Relaxed structures: CsLaS2

Biaxial strain was applied to CsLaS2 in the (11-20) plane. Positive strain is tensile. Indices refer to the conventional cell of the ordered crystal (R-3m). The atoms and the rest of the lattice relaxed, so that the only stress is the imposed one.

CsLaS2 (R-3m), -0.8% biaxial strain in the (11-20) plane, relaxed in r2SCAN (VASP):
{"group": "C2/m", "cell": {"a": 7.448, "b": 4.356, "c": 8.395, "beta": 107.2}, "sites": [["Cs", "2a", 0, 0, 0], ["La", "2d", 0, 0.5, 0.5], ["S", "4i", 0.2287, 0, 0.6881]]}

CsLaS2 (R-3m), -0.8% biaxial strain in the (11-20) plane, relaxed in PBEsol (VASP):
{"group": "C2/m", "cell": {"a": 7.361, "b": 4.308, "c": 8.241, "beta": 107.32}, "sites": [["Cs", "2a", 0, 0, 0], ["La", "2d", 0, 0.5, 0.5], ["S", "4i", 0.2288, 0, 0.6891]]}

CsLaS2 (R-3m), +0.8% biaxial strain in the (11-20) plane, relaxed in r2SCAN (VASP):
{"group": "C2/m", "cell": {"a": 7.568, "b": 4.312, "c": 8.531, "beta": 107.2}, "sites": [["Cs", "2a", 0, 0, 0], ["La", "2d", 0, 0.5, 0.5], ["S", "4i", 0.2295, 0, 0.6865]]}

CsLaS2 (R-3m), +0.8% biaxial strain in the (11-20) plane, relaxed in PBEsol (VASP):
{"group": "C2/m", "cell": {"a": 7.48, "b": 4.262, "c": 8.373, "beta": 107.32}, "sites": [["Cs", "2a", 0, 0, 0], ["La", "2d", 0, 0.5, 0.5], ["S", "4i", 0.23, 0, 0.6875]]}

CsLaS2 (R-3m), +1.6% biaxial strain in the (11-20) plane, relaxed in r2SCAN (VASP):
{"group": "C2/m", "cell": {"a": 7.628, "b": 4.292, "c": 8.598, "beta": 107.2}, "sites": [["Cs", "2a", 0, 0, 0], ["La", "2d", 0, 0.5, 0.5], ["S", "4i", 0.2298, 0, 0.6856]]}

CsLaS2 (R-3m), +1.6% biaxial strain in the (11-20) plane, relaxed in PBEsol (VASP):
{"group": "C2/m", "cell": {"a": 7.54, "b": 4.242, "c": 8.44, "beta": 107.32}, "sites": [["Cs", "2a", 0, 0, 0], ["La", "2d", 0, 0.5, 0.5], ["S", "4i", 0.2305, 0, 0.6866]]}

CsLaS2 (R-3m), +1.6% biaxial strain in the (11-20) plane, other dimensions held, relaxed in r2SCAN (VASP):
{"group": "C2/m", "cell": {"a": 7.628, "b": 4.335, "c": 8.598, "beta": 107.2}, "sites": [["Cs", "2a", 0, 0, 0], ["La", "2d", 0, 0.5, 0.5], ["S", "4i", 0.229, 0, 0.6848]]}

CsLaS2 (R-3m), +1.6% biaxial strain in the (11-20) plane, other dimensions held, relaxed in PBEsol (VASP):
{"group": "C2/m", "cell": {"a": 7.54, "b": 4.284, "c": 8.44, "beta": 107.32}, "sites": [["Cs", "2a", 0, 0, 0], ["La", "2d", 0, 0.5, 0.5], ["S", "4i", 0.2295, 0, 0.6857]]}
